Relaxed structures: HfTiMnRh

The outermost plane of Mn on both faces of a (110) film of HfTiMnRh was replaced by Co, Cu or Re. The film has 16 atoms in its cell. They relaxed, at the in-plane lattice that an earlier step gave it.

A (110) film of HfTiMnRh, about 9 Å thick, spin-polarized, relaxed in PBEsol:
16
Lattice="6.2123 0 0 0 4.3507 0 0 0 19.5257" pbc="T T F"
Hf 6.184 2.175 6.352
Rh 4.505 0 6.633
Ti 2.961 2.175 6.555
Mn 1.589 0 6.654
Mn 1.548 2.175 8.617
Ti 2.956 0 8.693
Hf 6.193 0 8.652
Rh 4.537 2.175 8.665
Ti 2.956 2.175 10.832
Mn 1.548 0 10.909
Rh 4.537 0 10.861
Hf 6.193 2.175 10.874
Mn 1.589 2.175 12.872
Rh 4.505 2.175 12.893
Ti 2.961 0 12.971
Hf 6.184 0 13.174

A (110) film of HfTiMnRh, about 9 Å thick, spin-polarized, relaxed in r2SCAN (doubtful):
16
Lattice="6.2123 0 0 0 4.3507 0 0 0 19.5257" pbc="T T F"
Hf 6.107 2.175 6.257
Ti 2.982 2.175 6.445
Mn 1.587 0 6.486
Rh 4.5 0 6.613
Hf 6.196 0 8.642
Mn 1.558 2.175 8.554
Rh 4.558 2.175 8.642
Ti 2.988 0 8.705
Ti 2.988 2.175 10.821
Rh 4.558 0 10.884
Hf 6.196 2.175 10.884
Mn 1.558 0 10.972
Rh 4.5 2.175 12.913
Mn 1.587 2.175 13.04
Ti 2.982 0 13.081
Hf 6.107 0 13.269

A (110) film of HfTiMnRh, about 9 Å thick, with Co for the outermost Mn, relaxed in PBEsol:
16
Lattice="6.2123 0 0 0 4.3507 0 0 0 19.8229" pbc="T T F"
Hf 6.207 2.175 6.505
Ti 2.945 2.175 6.722
Rh 4.501 0 6.787
Co 1.579 0 6.896
Ti 2.945 0 8.84
Hf 6.195 0 8.791
Mn 1.562 2.175 8.772
Rh 4.541 2.175 8.8
Rh 4.541 0 11.023
Ti 2.945 2.175 10.983
Hf 6.195 2.175 11.032
Mn 1.562 0 11.051
Co 1.579 2.175 12.927
Rh 4.501 2.175 13.036
Ti 2.945 0 13.101
Hf 6.207 0 13.318

A (110) film of HfTiMnRh, about 9 Å thick, with Co for the outermost Mn, relaxed in r2SCAN (doubtful: a missing or small moment may come from starting with too little spin, or none):
16
Lattice="6.2123 0 0 0 4.3507 0 0 0 19.8229" pbc="T T F"
Hf 0.005 2.175 6.455
Rh 4.504 0 6.748
Ti 2.951 2.175 6.668
Co 1.578 0 6.863
Ti 2.943 0 8.827
Hf 6.19 0 8.777
Mn 1.553 2.175 8.764
Rh 4.538 2.175 8.785
Rh 4.538 0 11.037
Ti 2.943 2.175 10.996
Hf 6.19 2.175 11.045
Mn 1.553 0 11.059
Co 1.578 2.175 12.96
Rh 4.504 2.175 13.075
Ti 2.951 0 13.155
Hf 0.005 0 13.368

A (110) film of HfTiMnRh, about 9 Å thick, with Cu for the outermost Mn, relaxed in PBEsol:
16
Lattice="6.2123 0 0 0 4.3507 0 0 0 19.8229" pbc="T T F"
Hf 6.094 2.175 6.493
Cu 1.601 0 6.732
Ti 3.032 2.175 6.69
Rh 4.483 0 6.784
Mn 1.555 2.175 8.726
Hf 6.196 0 8.801
Rh 4.54 2.175 8.821
Ti 2.973 0 8.881
Ti 2.973 2.175 10.942
Rh 4.54 0 11.001
Hf 6.196 2.175 11.022
Mn 1.555 0 11.097
Rh 4.483 2.175 13.038
Ti 3.032 0 13.133
Cu 1.601 2.175 13.09
Hf 6.094 0 13.329

A (110) film of HfTiMnRh, about 9 Å thick, with Cu for the outermost Mn, relaxed in r2SCAN (doubtful: a missing or small moment may come from starting with too little spin, or none):
16
Lattice="6.2123 0 0 0 4.3507 0 0 0 19.8229" pbc="T T F"
Hf 6.095 2.175 6.434
Ti 3.042 2.175 6.628
Cu 1.595 0 6.719
Rh 4.487 0 6.75
Mn 1.552 2.175 8.73
Hf 6.191 0 8.786
Rh 4.54 2.175 8.807
Ti 2.971 0 8.865
Rh 4.54 0 11.016
Ti 2.971 2.175 10.958
Hf 6.191 2.175 11.037
Mn 1.552 0 11.093
Cu 1.595 2.175 13.104
Rh 4.487 2.175 13.073
Ti 3.042 0 13.195
Hf 6.095 0 13.389

A (110) film of HfTiMnRh, about 9 Å thick, with Re for the outermost Mn, relaxed in PBEsol:
16
Lattice="6.2123 0 0 0 4.3507 0 0 0 19.8229" pbc="T T F"
Hf 6.18 2.175 6.474
Re 1.589 0 6.702
Rh 4.533 0 6.729
Ti 2.995 2.175 6.733
Ti 2.934 0 8.835
Hf 6.167 0 8.793
Mn 1.539 2.175 8.801
Rh 4.536 2.175 8.818
Mn 1.539 0 11.022
Rh 4.536 0 11.005
Ti 2.934 2.175 10.988
Hf 6.167 2.175 11.03
Ti 2.995 0 13.089
Re 1.589 2.175 13.121
Rh 4.533 2.175 13.094
Hf 6.18 0 13.349

A (110) film of HfTiMnRh, about 9 Å thick, with Re for the outermost Mn, relaxed in r2SCAN (doubtful: a missing or small moment may come from starting with too little spin, or none):
16
Lattice="6.2123 0 0 0 4.3507 0 0 0 19.8229" pbc="T T F"
Hf 6.181 2.175 6.429
Re 1.593 0 6.662
Rh 4.54 0 6.685
Ti 3.005 2.175 6.694
Ti 2.927 0 8.824
Hf 6.165 0 8.778
Mn 1.531 2.175 8.797
Rh 4.532 2.175 8.805
Mn 1.531 0 11.026
Rh 4.532 0 11.018
Ti 2.927 2.175 10.999
Hf 6.165 2.175 11.045
Ti 3.005 0 13.129
Rh 4.54 2.175 13.138
Re 1.593 2.175 13.161
Hf 6.181 0 13.394
